Relaxed structures from a DFT study of As on O's site in ZnInGaO4 (R3m)

They can include metastable forms and reference structures, such as a clean host or a free molecule. Learned potentials proposed many of the starting structures, and made any amorphous part.

A periodic cell (AsGa9In9O35Zn9, charge +5), relaxed in r2SCAN:
63
Lattice="-4.966 -8.6013 0 4.966 -8.6013 0 -1.6553 -4.7785 8.5883" pbc="T T T"
Zn -3.273 -5.892 0.013
Zn -1.48 -2.797 0.012
Zn -1.604 -14.392 0.053
As 0.298 -11.631 0.082
Zn 1.741 -8.607 0.053
Zn -1.577 -8.398 0.171
Zn 1.528 -3.011 0.178
O -1.363 -12.27 0.454
O 0.024 -9.875 0.458
O -3.152 -9.633 0.475
O 0.048 -15.344 0.56
O 3.397 -9.55 0.56
O 1.677 -6.694 0.603
O -1.57 -6.575 0.632
O -0.046 -3.938 0.633
O 1.682 -14.218 2.353
O -3.228 -11.539 2.373
O 0.151 -11.544 2.422
O 3.235 -11.53 2.354
O -1.538 -8.615 2.374
O 0.101 -17.247 2.494
Ga 0.054 -15.311 2.523
O -1.6 -14.304 2.453
Ga -3.21 -9.597 2.523
Ga 3.369 -9.576 2.524
O 1.668 -8.65 2.451
Ga 1.704 -6.708 2.548
Ga -1.571 -12.431 2.623
Ga 0.06 -9.609 2.624
Ga -1.624 -6.667 2.578
Ga 0.008 -3.84 2.579
O 0.048 -5.748 2.751
Ga 1.725 -12.449 2.912
O -3.208 -9.604 4.444
O -1.597 -18.185 4.485
O -3.19 -15.351 4.517
O 0.062 -15.312 4.485
O -1.584 -12.376 4.51
O -4.938 -12.299 4.489
O 0.004 -9.627 4.51
O -1.74 -6.757 4.489
O 1.704 -12.441 4.714
In -0.023 -5.708 5.273
In 0.092 -17.245 5.441
In -1.552 -14.288 5.455
In 1.674 -8.697 5.456
In -3.266 -11.462 5.591
In -1.63 -8.625 5.592
In 1.689 -14.376 5.747
In 0.033 -11.478 5.737
In 3.373 -11.461 5.747
O -1.644 -10.506 6.638
O -1.525 -4.841 6.612
O -3.256 -13.431 6.661
O -0.01 -13.425 6.694
O 1.698 -10.465 6.692
O -4.903 -10.435 6.688
O -3.336 -7.72 6.688
O 0.078 -7.647 6.66
O -1.763 -16.175 6.864
Zn -3.471 -15.189 7.488
Zn -6.507 -13.425 8.573
Zn -1.576 -10.548 8.552

A periodic cell (AsGa9In9O35Zn9, charge +4, atomic moments summing to 0.7 μB), relaxed in r2SCAN:
63
Lattice="-4.966 -8.6013 0 4.966 -8.6013 0 -1.6553 -4.7785 8.5883" pbc="T T T"
Zn 1.643 -8.553 0.032
Zn 3.29 -5.786 0.032
Zn -0.574 -11.113 0.148
Zn -1.115 -2.566 0.177
O -3.295 -9.598 0.55
O 0.02 -15.299 0.566
O -1.728 -12.484 0.571
O -0.064 -9.392 0.562
O 3.38 -9.405 0.567
O -1.652 -6.658 0.587
O 1.632 -6.668 0.597
O 0.075 -3.921 0.607
O 0.076 -11.498 2.312
O 3.234 -11.515 2.31
O 1.66 -14.192 2.367
Ga 0.02 -15.249 2.508
O -1.645 -14.351 2.534
O -3.305 -11.502 2.542
Ga -3.259 -9.598 2.486
Ga 3.269 -9.555 2.502
Ga 0 -9.532 2.545
O 1.645 -8.606 2.483
Ga -1.651 -12.452 2.566
O -1.653 -8.581 2.55
Ga -1.677 -6.677 2.56
Ga 1.664 -6.706 2.553
Ga 0.013 -3.874 2.582
O 0.019 -17.216 2.651
O -0.002 -5.782 2.692
Ga 1.647 -12.382 2.817
O 3.211 -9.67 4.43
O -3.206 -9.618 4.448
O 0.058 -15.263 4.481
O -5.018 -12.396 4.496
O -1.576 -12.407 4.478
O 0.022 -9.661 4.456
O -1.789 -6.739 4.545
O -3.208 -15.388 4.552
O 1.653 -12.417 4.632
In -0.004 -17.31 4.995
In -1.628 -14.305 5.509
In -3.293 -11.508 5.527
In -1.602 -8.671 5.476
In 1.622 -8.683 5.528
In 0 -5.77 5.484
In 1.643 -14.334 5.652
In -0.006 -11.482 5.693
In 3.324 -11.494 5.683
O -4.942 -10.44 6.547
O -3.309 -13.418 6.572
O -1.682 -10.503 6.612
O -0.017 -7.684 6.578
O -1.63 -4.847 6.628
O -0.02 -13.44 6.661
O 1.672 -10.496 6.665
O -1.384 -16.387 6.753
O -3.595 -7.774 6.832
As -0.038 -16.785 7.888
Zn -3.379 -13.278 8.524
Zn -4.951 -10.669 8.541
Zn -0.016 -7.693 8.536
Zn -6.52 -13.326 8.552
Zn -1.653 -10.566 8.553

A periodic cell (AsGa9In9O35Zn9, charge -1), relaxed in r2SCAN:
63
Lattice="-4.966 -8.6013 0 4.966 -8.6013 0 -1.6553 -4.7785 8.5883" pbc="T T T"
Zn -4.959 -8.606 0.048
Zn 1.622 -8.578 0.013
Zn 0.01 -5.74 0.015
Zn 3.274 -5.718 0.014
O 0.014 -15.232 0.477
O -1.62 -12.391 0.525
O 1.618 -12.405 0.529
O -3.256 -9.589 0.485
O -0.01 -9.606 0.525
O 3.262 -9.601 0.475
O -1.66 -6.679 0.536
O -0.009 -3.824 0.536
O 1.642 -6.682 0.598
O -1.702 -14.264 2.438
O 1.721 -14.265 2.441
O -3.283 -11.56 2.43
O 3.283 -11.561 2.438
O -1.561 -8.577 2.427
O 1.57 -8.594 2.437
Ga 0.011 -15.024 2.49
Ga -1.638 -12.412 2.532
O 0.009 -11.473 2.543
Ga -3.078 -9.69 2.486
Ga 3.084 -9.7 2.486
Ga -0.002 -9.577 2.531
Ga -1.655 -6.684 2.524
Ga 1.653 -6.687 2.544
O -0.006 -5.729 2.525
Ga -0.003 -3.824 2.524
Ga 1.648 -12.42 2.551
As 0.001 -17.205 2.935
O -3.299 -15.297 4.467
O 0.015 -14.901 4.49
O -4.969 -12.408 4.473
O -1.653 -12.423 4.477
O 1.665 -12.43 4.501
O -2.958 -9.759 4.469
O 2.976 -9.767 4.486
O -0.001 -9.559 4.476
O -1.67 -6.695 4.472
In 0.003 -17.202 5.439
In -0.002 -11.466 5.542
In -0.005 -5.73 5.508
In -1.651 -14.301 5.58
In 1.656 -14.303 5.625
In -3.282 -11.482 5.583
In 3.283 -11.483 5.623
In -1.627 -8.618 5.584
In 1.628 -8.621 5.578
O -1.625 -16.264 6.537
O -3.326 -13.386 6.6
O -4.953 -10.464 6.562
O -3.342 -7.681 6.563
O -0.001 -7.626 6.6
O -1.631 -4.791 6.646
O -0.016 -13.315 6.674
O -1.617 -10.534 6.675
O 1.594 -10.528 6.674
Zn -1.648 -16.253 8.497
Zn -4.943 -10.474 8.538
Zn -3.334 -7.688 8.539
Zn -3.286 -13.366 8.571
Zn 0.001 -7.674 8.569

A periodic cell (AsGa9In9O35Zn9, charge +1), relaxed in r2SCAN:
63
Lattice="-4.966 -8.6013 0 4.966 -8.6013 0 -1.6553 -4.7785 8.5883" pbc="T T T"
Zn -1.625 -14.404 0.057
Zn 1.639 -14.376 0.068
Zn -0.028 -11.452 0.09
Zn 3.336 -11.437 0.069
O -3.133 -9.659 0.077
Zn 1.731 -8.594 0.058
O 1.655 -12.425 0.502
O 0.01 -15.401 0.632
O -1.666 -12.467 0.576
O 0.032 -9.526 0.576
O 3.411 -9.514 0.633
O -1.643 -6.725 0.574
O 1.623 -6.671 0.593
O 0.035 -3.817 0.574
Ga -2.863 -9.814 1.856
O 0.016 -11.477 2.447
O -1.631 -14.351 2.538
O 1.681 -14.28 2.486
Ga 1.651 -12.421 2.545
O 3.276 -11.519 2.487
O 1.683 -8.614 2.536
Ga -1.656 -6.712 2.519
O -0.013 -5.726 2.543
Ga 0.02 -3.81 2.52
Ga 0.046 -15.185 2.647
Ga -1.605 -12.477 2.563
O -3.207 -11.515 2.553
Ga 3.241 -9.651 2.648
Ga 0.072 -9.573 2.563
O -1.562 -8.667 2.555
Ga 1.647 -6.685 2.55
As -4.553 -8.84 2.951
O -5.005 -12.363 4.446
O -1.728 -6.686 4.446
O -3.326 -15.284 4.477
O -1.637 -12.379 4.493
O 1.61 -12.399 4.503
O -0.03 -9.597 4.492
O -3.706 -9.329 4.532
O -1.743 -18.152 4.635
O -0.05 -15.22 4.635
In -3.379 -11.411 5.462
In -1.739 -8.571 5.461
In -0.027 -5.719 5.488
In -1.692 -14.283 5.567
In 1.61 -14.297 5.6
In -0.035 -11.449 5.624
In 3.254 -11.448 5.601
In 1.59 -8.598 5.568
In -0.133 -17.127 5.979
O -3.344 -13.299 6.493
O -0.086 -7.657 6.493
O -1.789 -10.435 6.558
O -1.663 -4.774 6.561
O -1.819 -16.153 6.716
O -0.037 -13.327 6.694
O -5.004 -10.546 6.689
O 1.59 -10.508 6.694
O -3.3 -7.598 6.689
Zn -3.106 -13.287 8.378
Zn 0.021 -7.869 8.38
Zn -1.6 -4.812 8.487
Zn -1.679 -10.5 8.558

A periodic cell (AsGa9In9O35Zn9, charge +3), relaxed in r2SCAN:
63
Lattice="-4.966 -8.6013 0 4.966 -8.6013 0 -1.6553 -4.7785 8.5883" pbc="T T T"
Zn 1.613 -14.257 0.074
Zn 3.334 -11.379 0.069
Zn 0 -5.688 0.18
O -1.642 -12.449 0.276
O -3.562 -9.374 0.375
O -0.091 -15.204 0.475
O 1.665 -12.322 0.541
O -0.052 -9.5 0.552
O -1.695 -6.742 0.605
O 1.702 -6.702 0.572
O 0.025 -3.719 0.613
O 3.345 -9.406 0.682
Ga -1.56 -12.646 2.135
As -3.953 -9.049 2.128
O -3.069 -11.605 2.4
O -0.081 -11.52 2.407
Ga -0.007 -9.608 2.419
Ga 0.119 -15.332 2.454
O 1.674 -14.251 2.468
Ga 1.634 -12.387 2.508
O -2.107 -8.835 2.463
Ga -1.694 -6.678 2.54
Ga 1.662 -6.698 2.505
O -0.001 -5.711 2.471
O -1.583 -14.404 2.603
O 3.304 -11.492 2.566
Ga 3.206 -9.632 2.554
O 1.565 -8.644 2.645
Ga 0.093 -3.753 2.565
Ga -2.191 -10.508 3.672
O -0.469 -9.682 4.3
O -1.533 -18.019 4.395
O 0.028 -15.358 4.423
O -3.32 -15.255 4.433
O 1.567 -12.352 4.437
O -1.663 -6.771 4.43
O -4.865 -12.331 4.483
O -1.758 -12.188 4.579
O -3.307 -9.623 4.82
In -1.65 -14.28 5.422
In 1.627 -14.307 5.418
In 3.309 -11.409 5.364
In -0.023 -5.696 5.436
In 1.697 -8.494 5.513
In -0.028 -11.461 5.642
In 0.007 -17.141 5.7
In -1.685 -8.521 5.833
In -3.397 -11.483 6.034
O 1.638 -10.401 6.416
O -1.702 -4.72 6.415
O -1.663 -16.143 6.557
O -3.336 -13.484 6.633
O -0.022 -13.401 6.585
O 0.042 -7.581 6.578
O -5.13 -10.469 6.7
O -3.332 -7.495 6.699
O -1.615 -10.472 6.81
Zn 3.089 -13.158 8.282
Zn 1.602 -10.528 8.367
Zn -1.624 -16.202 8.483
Zn -0.041 -13.351 8.535
Zn -4.978 -16.183 8.566
Zn -3.37 -13.388 8.566

A periodic cell (AsGa9In9O35Zn9, atomic moments summing to 0.7 μB), relaxed in r2SCAN:
63
Lattice="-4.966 -8.6013 0 4.966 -8.6013 0 -1.6553 -4.7785 8.5883" pbc="T T T"
Zn 0.001 -5.737 0.012
O 0.004 -15.196 0.461
O -1.639 -12.402 0.543
O 1.63 -12.41 0.55
O -3.226 -9.607 0.468
O -0.011 -9.583 0.543
O 3.23 -9.61 0.463
O -1.66 -6.69 0.565
O 1.653 -6.689 0.585
O -0.002 -3.821 0.565
As 0.004 -17.201 2.536
Ga 0.007 -14.992 2.498
O -1.697 -14.264 2.497
O 1.709 -14.266 2.496
Ga -1.64 -12.41 2.526
Ga 1.647 -12.418 2.546
O -3.279 -11.545 2.503
O 0.007 -11.472 2.528
O 3.279 -11.549 2.496
Ga -3.062 -9.7 2.493
Ga 3.057 -9.712 2.499
Ga -0.003 -9.577 2.526
O -1.572 -8.59 2.502
O 1.574 -8.6 2.499
Ga -1.653 -6.685 2.537
Ga 1.654 -6.689 2.538
O 0 -5.734 2.526
Ga -0.002 -3.827 2.537
O -3.295 -15.299 4.47
O 0.012 -15.176 4.519
O -4.972 -12.415 4.481
O -1.64 -12.414 4.484
O 1.655 -12.423 4.508
O -3.206 -9.617 4.51
O -0.002 -9.576 4.484
O 3.219 -9.625 4.52
O -1.668 -6.69 4.48
In 0.002 -17.202 5.512
In 0.002 -5.736 5.518
In -1.654 -14.321 5.561
In 1.657 -14.325 5.6
In -3.295 -11.476 5.564
In -0.004 -11.466 5.559
In 3.303 -11.475 5.602
In -1.64 -8.609 5.564
In 1.644 -8.608 5.56
O -1.648 -16.251 6.581
O -3.315 -13.379 6.589
O -0.015 -13.351 6.629
O -4.949 -10.493 6.588
O 1.624 -10.512 6.629
O -3.317 -7.668 6.589
O -0.001 -7.641 6.589
O -1.639 -4.788 6.633
O -1.643 -10.519 6.65
Zn -1.653 -16.249 8.535
Zn -3.281 -13.361 8.546
Zn -4.934 -10.477 8.543
Zn -3.325 -7.692 8.544
Zn -0.002 -7.681 8.545
Zn -0.041 -13.361 8.571
Zn 1.617 -10.487 8.571
Zn -1.649 -4.783 8.576

A periodic cell (AsGa9In9O35Zn9, charge +2, atomic moments summing to 0.7 μB), relaxed in r2SCAN:
63
Lattice="-4.966 -8.6013 0 4.966 -8.6013 0 -1.6553 -4.7785 8.5883" pbc="T T T"
Zn 1.622 -14.327 0.06
Zn -3.309 -11.377 0.068
Zn 3.292 -11.432 0.055
Zn -1.725 -8.637 0.064
Zn -0.018 -5.713 0.167
O -1.645 -12.443 0.418
O 0.025 -9.546 0.422
O -0.101 -15.233 0.514
O 1.632 -12.401 0.532
O 3.22 -9.489 0.512
O -3.633 -9.362 0.511
O -1.702 -6.733 0.59
O 1.692 -6.703 0.567
O 0.016 -3.746 0.594
As -4.257 -9.005 2.214
Ga -1.597 -12.533 2.318
Ga 0.125 -9.543 2.323
O -3.135 -11.439 2.389
O -0.032 -11.444 2.422
O -1.592 -8.759 2.394
Ga 0.08 -15.265 2.488
O 1.693 -14.289 2.514
Ga 1.639 -12.409 2.497
O 3.295 -11.515 2.527
Ga 3.332 -9.631 2.486
Ga 1.666 -6.691 2.507
O -0.005 -5.724 2.474
O -1.618 -14.342 2.628
O 1.686 -8.622 2.616
Ga -1.667 -6.77 2.555
Ga 0.068 -3.763 2.557
Ga -2.116 -10.245 3.559
O -1.59 -18.09 4.433
O -0.017 -15.372 4.435
O -3.351 -15.266 4.448
O 1.577 -12.377 4.431
O -1.749 -12.107 4.423
O -0.312 -9.622 4.423
O -4.878 -12.361 4.478
O -1.662 -6.787 4.476
O -3.281 -9.569 4.777
In -1.692 -14.311 5.45
In 1.619 -14.332 5.399
In 3.294 -11.429 5.392
In 1.622 -8.573 5.459
In -0.031 -5.711 5.482
In -0.032 -11.443 5.589
In -0.033 -17.178 5.691
In -3.373 -11.486 5.905
In -1.665 -8.529 5.899
O -1.715 -4.735 6.437
O -1.72 -16.201 6.541
O -0.06 -13.383 6.485
O 1.635 -10.451 6.485
O -3.344 -13.452 6.658
O -5.09 -10.507 6.681
O 0.05 -7.571 6.662
O -3.37 -7.533 6.679
O -1.641 -10.512 6.79
Zn 3.025 -13.203 8.304
Zn -0.046 -13.332 8.432
Zn 1.597 -10.488 8.43
Zn -1.646 -16.243 8.475

A periodic cell (AsGa9In9O35Zn9, charge +5), relaxed in r2SCAN:
63
Lattice="-4.966 -8.6013 0 4.966 -8.6013 0 -1.6553 -4.7785 8.5883" pbc="T T T"
Zn 1.612 -14.319 0.107
Zn 3.284 -11.425 0.099
Zn -0.005 -5.722 0.151
O -3.375 -9.514 0.268
O -1.674 -12.46 0.456
O 0.025 -9.51 0.464
O 1.605 -12.38 0.557
O -1.697 -6.769 0.618
O 1.707 -6.709 0.568
O 0.052 -3.73 0.629
O -0.06 -15.404 0.694
O 3.384 -9.445 0.696
As -3.622 -9.369 1.985
Ga -1.639 -12.453 2.322
Ga 0.034 -9.546 2.33
O -0.082 -11.415 2.423
O -3.215 -11.097 2.444
O -1.928 -8.839 2.444
Ga -0.032 -15.111 2.547
O 1.637 -14.274 2.487
Ga 1.589 -12.381 2.511
O 3.251 -11.476 2.511
Ga 3.142 -9.612 2.549
Ga 1.624 -6.665 2.502
O -0.041 -5.706 2.469
O -1.699 -14.254 2.629
O 1.568 -8.594 2.627
Ga -1.706 -6.672 2.553
Ga -0.041 -3.782 2.558
Ga -1.955 -10.345 3.875
O -1.537 -18.069 4.373
O -0.01 -15.428 4.371
O -3.346 -15.266 4.424
O 1.549 -12.363 4.436
O -4.894 -12.329 4.44
O -1.761 -12.147 4.386
O -0.3 -9.598 4.38
O -1.699 -6.783 4.438
O -3.304 -9.559 4.793
In -1.688 -14.324 5.427
In 1.609 -14.322 5.407
In 3.282 -11.428 5.399
In 1.64 -8.564 5.432
In -0.037 -5.705 5.41
In -0.034 -17.177 5.72
In 0.004 -11.468 5.703
In -3.451 -11.454 5.932
In -1.732 -8.477 5.915
O -1.702 -4.744 6.435
O -1.723 -16.196 6.539
O -3.325 -13.432 6.537
O -0.06 -13.423 6.524
O 1.666 -10.428 6.516
O 0.042 -7.598 6.535
O -5.149 -10.501 6.73
O -3.402 -7.486 6.726
O -1.647 -10.507 6.759
Zn 3.147 -13.279 8.304
Zn -3.217 -13.345 8.437
Zn 0.02 -7.737 8.435
Zn -1.664 -16.228 8.47
Zn 0.033 -13.358 8.485
Zn 1.663 -10.542 8.477

A periodic cell (AsGa9In9O35Zn9, charge +4, atomic moments summing to 0.7 μB), relaxed in r2SCAN:
63
Lattice="-4.966 -8.6013 0 4.966 -8.6013 0 -1.6553 -4.7785 8.5883" pbc="T T T"
Zn 1.616 -14.289 0.082
Zn 3.324 -11.406 0.069
Zn 0.005 -5.69 0.16
O -1.643 -12.473 0.312
O -3.484 -9.416 0.349
O 1.653 -12.349 0.544
O -0.015 -9.517 0.513
O -0.081 -15.303 0.581
O -1.686 -6.745 0.607
O 1.702 -6.72 0.567
O 0.043 -3.719 0.613
O 3.367 -9.429 0.696
As -3.776 -9.061 2.062
Ga -1.615 -12.56 2.177
O -0.087 -11.493 2.409
O -3.105 -11.434 2.416
Ga -0.011 -9.593 2.385
O -2.008 -8.817 2.449
Ga 0.039 -15.211 2.5
O 1.659 -14.26 2.462
Ga 1.624 -12.382 2.503
O 3.299 -11.485 2.548
Ga 1.641 -6.689 2.501
Ga -1.68 -6.644 2.538
O -0.001 -5.69 2.469
O -1.644 -14.329 2.615
Ga 3.143 -9.629 2.551
O 1.544 -8.629 2.638
Ga 0.077 -3.743 2.564
Ga -2.101 -10.497 3.755
O -0.425 -9.671 4.323
O -1.532 -18.038 4.377
O 0.019 -15.403 4.383
O -3.324 -15.273 4.426
O 1.568 -12.366 4.429
O -1.67 -6.771 4.423
O -4.869 -12.333 4.474
O -1.738 -12.204 4.545
O -3.314 -9.607 4.787
In -1.666 -14.298 5.421
In 1.628 -14.321 5.41
In 3.304 -11.425 5.368
In -0.021 -5.705 5.422
In 1.684 -8.525 5.495
In -0.007 -17.165 5.703
In -0.012 -11.477 5.665
In -1.694 -8.513 5.842
In -3.418 -11.483 6.005
O -1.697 -4.736 6.421
O -1.673 -16.163 6.544
O 1.657 -10.425 6.451
O -3.332 -13.478 6.603
O -0.023 -13.431 6.557
O 0.046 -7.593 6.559
O -5.142 -10.487 6.712
O -3.353 -7.501 6.695
O -1.63 -10.486 6.786
Zn 3.095 -13.223 8.284
Zn 1.621 -10.554 8.409
Zn -1.629 -16.219 8.473
Zn -3.288 -13.369 8.517
Zn -0.011 -13.367 8.509
Zn 0.006 -7.644 8.511

A periodic cell (AsGa9In9O35Zn9, charge +3), relaxed in r2SCAN:
63
Lattice="-4.966 -8.6013 0 4.966 -8.6013 0 -1.6553 -4.7785 8.5883" pbc="T T T"
As 0.622 -11.475 0.003
Zn 3.157 -11.408 0.04
Zn -3.192 -5.993 0.004
Zn -4.877 -8.617 0.068
Zn 0.032 -5.687 0.06
Zn 1.342 -2.797 0.102
Zn 3.302 -5.937 0.161
O 0.153 -9.737 0.497
O 0.065 -15.293 0.587
O -3.224 -9.57 0.584
O 3.386 -9.499 0.623
O -1.546 -6.778 0.592
O 1.617 -6.793 0.613
O -0.214 -3.8 0.617
O -2.23 -12.702 0.712
O 1.768 -14.199 2.34
O 0.104 -11.604 2.322
O 0.1 -17.176 2.548
Ga -1.711 -12.468 2.539
O 3.215 -11.469 2.496
Ga 0.029 -9.659 2.527
Ga 3.406 -9.55 2.538
O -1.534 -8.635 2.451
Ga 1.688 -6.669 2.532
O 0.062 -5.692 2.537
Ga 0.108 -15.262 2.562
O -1.58 -14.397 2.574
O -3.354 -11.429 2.628
Ga -3.225 -9.546 2.572
Ga -1.55 -6.696 2.557
Ga -0.034 -3.792 2.6
O 1.67 -8.647 2.667
Ga 1.692 -12.431 2.915
O -1.494 -18.167 4.493
O -3.231 -15.237 4.481
O 0.189 -15.208 4.478
O -4.972 -12.375 4.549
O -1.542 -12.358 4.459
O -0.028 -9.705 4.451
O -3.178 -9.514 4.514
O -1.569 -6.69 4.503
O 1.724 -12.354 4.729
In 1.672 -8.645 5.023
In 0.157 -17.145 5.497
In -1.538 -14.26 5.469
In -3.234 -11.437 5.534
In -1.557 -8.585 5.625
In 0.09 -5.704 5.592
In 1.776 -14.326 5.7
In 3.422 -11.402 5.745
In 0.043 -11.438 5.753
O -1.413 -16.097 6.629
O -3.197 -13.355 6.597
O 0.235 -7.687 6.644
O 0.068 -13.368 6.66
O -1.6 -10.476 6.683
O -4.855 -10.399 6.707
O 1.761 -10.29 6.699
O -3.188 -7.625 6.667
O -1.538 -4.76 6.7
Zn -3.059 -17.026 7.631
Zn -3.237 -13.441 8.549
Zn 0.105 -13.389 8.581

A periodic cell (AsGa9In9O35Zn9, charge +2, atomic moments summing to 0.7 μB), relaxed in r2SCAN:
63
Lattice="-4.966 -8.6013 0 4.966 -8.6013 0 -1.6553 -4.7785 8.5883" pbc="T T T"
Zn -0.002 -5.662 0.012
Zn -1.674 -14.277 0.065
Zn 1.651 -8.591 0.052
Zn -3.325 -6.67 0.067
O -0.15 -15.5 0.586
O -1.798 -12.351 0.577
O 3.261 -9.652 0.591
O 0.009 -9.591 0.581
O -3.297 -9.496 0.584
O -1.539 -6.81 0.593
O 1.624 -6.672 0.559
O 0.029 -3.765 0.595
O 1.66 -14.275 2.384
O 0.117 -11.546 2.369
Ga -0.033 -15.273 2.527
O -1.654 -14.287 2.457
Ga -1.649 -12.381 2.526
O 3.213 -11.539 2.468
Ga 3.278 -9.594 2.548
Ga -3.293 -9.536 2.547
O 1.659 -8.584 2.518
Ga 1.648 -6.653 2.508
O -0.002 -5.666 2.544
O -0.019 -17.211 2.636
O -3.316 -11.432 2.601
Ga 0.03 -9.588 2.551
O -1.622 -8.6 2.588
Ga -1.616 -6.675 2.567
Ga -0.009 -3.767 2.559
Ga 1.653 -12.461 2.881
O -3.298 -15.221 4.446
O 0.047 -15.13 4.433
O -1.657 -18.184 4.497
O -5.002 -12.271 4.546
O -1.569 -12.34 4.467
O 0.025 -9.604 4.487
O -3.299 -9.518 4.498
O -1.682 -6.585 4.478
O 1.652 -12.381 4.692
In 0.014 -17.067 5.318
In -1.646 -14.238 5.495
In -3.254 -11.398 5.489
In -1.632 -8.544 5.496
In 1.647 -8.548 5.49
In 0.011 -5.657 5.497
In 1.666 -14.28 5.685
In -0.006 -11.407 5.733
In 3.304 -11.38 5.688
O -1.655 -16.151 6.489
O -3.284 -7.591 6.53
O -3.317 -13.279 6.588
O -1.689 -10.43 6.639
O 0.008 -7.568 6.56
O -0.032 -13.349 6.681
O 1.669 -10.401 6.688
O -1.586 -4.71 6.669
O -4.959 -10.26 6.783
As -0.188 -17.709 8.364
Zn -1.99 -16.122 8.431
Zn -3.229 -13.476 8.531
Zn -3.267 -7.702 8.532
Zn -0.075 -7.583 8.516
Zn -1.751 -4.976 8.587

A periodic cell (AsGa9In9O35Zn9, charge +4, atomic moments summing to 0.7 μB), relaxed in r2SCAN:
63
Lattice="-4.966 -8.6013 0 4.966 -8.6013 0 -1.6553 -4.7785 8.5883" pbc="T T T"
As 0.715 -11.398 0.044
Zn -3.213 -5.998 0.006
Zn 0.013 -5.726 0.04
Zn -4.879 -8.603 0.061
Zn -1.586 -2.766 0.052
Zn 1.441 -2.808 0.121
Zn -1.646 -14.482 0.16
O 0.14 -9.744 0.486
O 0.057 -15.293 0.596
O -1.942 -12.549 0.645
O -3.246 -9.564 0.589
O 3.373 -9.483 0.619
O -1.565 -6.762 0.601
O 1.635 -6.743 0.617
O -0.091 -3.846 0.629
O 0.147 -11.584 2.318
O 1.743 -14.214 2.381
O 3.226 -11.492 2.417
O -1.553 -8.636 2.431
O -1.595 -14.361 2.543
Ga 0.003 -9.653 2.522
Ga 3.402 -9.556 2.535
Ga 1.687 -6.657 2.542
O 0.085 -17.182 2.561
Ga 0.083 -15.267 2.573
Ga -1.656 -12.444 2.557
O -3.317 -11.461 2.585
Ga -3.237 -9.557 2.572
O 1.65 -8.648 2.641
Ga -1.577 -6.704 2.57
O 0.047 -5.72 2.587
Ga -0.007 -3.819 2.61
Ga 1.713 -12.439 2.932
O -0.088 -9.728 4.434
O -1.523 -18.18 4.49
O -3.207 -15.262 4.498
O 0.121 -15.242 4.515
O -4.98 -12.367 4.543
O -1.538 -12.364 4.47
O -3.203 -9.535 4.509
O -1.611 -6.713 4.52
O 1.718 -12.356 4.738
In 1.612 -8.687 4.936
In 0.128 -17.178 5.495
In -1.563 -14.256 5.495
In -3.247 -11.451 5.538
In -1.593 -8.6 5.633
In 0.066 -5.712 5.571
In 1.749 -14.338 5.705
In 0.029 -11.447 5.756
In 3.406 -11.418 5.761
O -3.221 -13.371 6.6
O 0.198 -7.69 6.619
O 0.048 -13.379 6.671
O -1.623 -10.49 6.677
O -4.878 -10.403 6.709
O 1.742 -10.286 6.684
O -3.245 -7.648 6.695
O -1.556 -4.777 6.696
O -1.422 -16.098 6.803
Zn -3.068 -16.985 7.464
Zn -3.287 -13.415 8.549
Zn 0.109 -13.336 8.585
